Relaxed structures: WMo3S2Se6

In WMo3S2Se6, every W atom was replaced by Nb, Sn or Re. Each began in the structure of WMo3S2Se6, and the atoms and the lattice relaxed within its symmetry.

WMo3S2Se6 (P-6m2), relaxed in r2SCAN+D3(BJ) (VASP):
{"group": "P-6m2", "cell": {"a": 3.267, "c": 25.689}, "sites": [["Mo", "1e", "2/3", "1/3", 0], ["Mo", "2h", "1/3", "2/3", 0.2548], ["S", "2i", "2/3", "1/3", 0.3136], ["Se", "2h", "1/3", "2/3", 0.065], ["Se", "2h", "1/3", "2/3", 0.4347], ["Se", "2i", "2/3", "1/3", 0.1894], ["W", "1f", "2/3", "1/3", 0.5]]}

NbMo3S2Se6 (P-6m2), relaxed in r2SCAN+D3(BJ) (VASP):
{"group": "P-6m2", "cell": {"a": 3.305, "c": 25.595}, "sites": [["Mo", "1e", "2/3", "1/3", 0], ["Mo", "2h", "1/3", "2/3", 0.2545], ["Nb", "1f", "2/3", "1/3", 0.5], ["S", "2i", "2/3", "1/3", 0.313], ["Se", "2h", "1/3", "2/3", 0.0647], ["Se", "2h", "1/3", "2/3", 0.433], ["Se", "2i", "2/3", "1/3", 0.1893]]}

SnMo3S2Se6 (P-6m2), relaxed in rev-vdW-DF2 (VASP):
{"group": "P-6m2", "cell": {"a": 3.311, "c": 26.399}, "sites": [["Mo", "1e", "2/3", "1/3", 0], ["Mo", "2h", "1/3", "2/3", 0.2469], ["S", "2i", "2/3", "1/3", 0.304], ["Se", "2h", "1/3", "2/3", 0.0634], ["Se", "2h", "1/3", "2/3", 0.4215], ["Se", "2i", "2/3", "1/3", 0.183], ["Sn", "1f", "2/3", "1/3", 0.5]]}
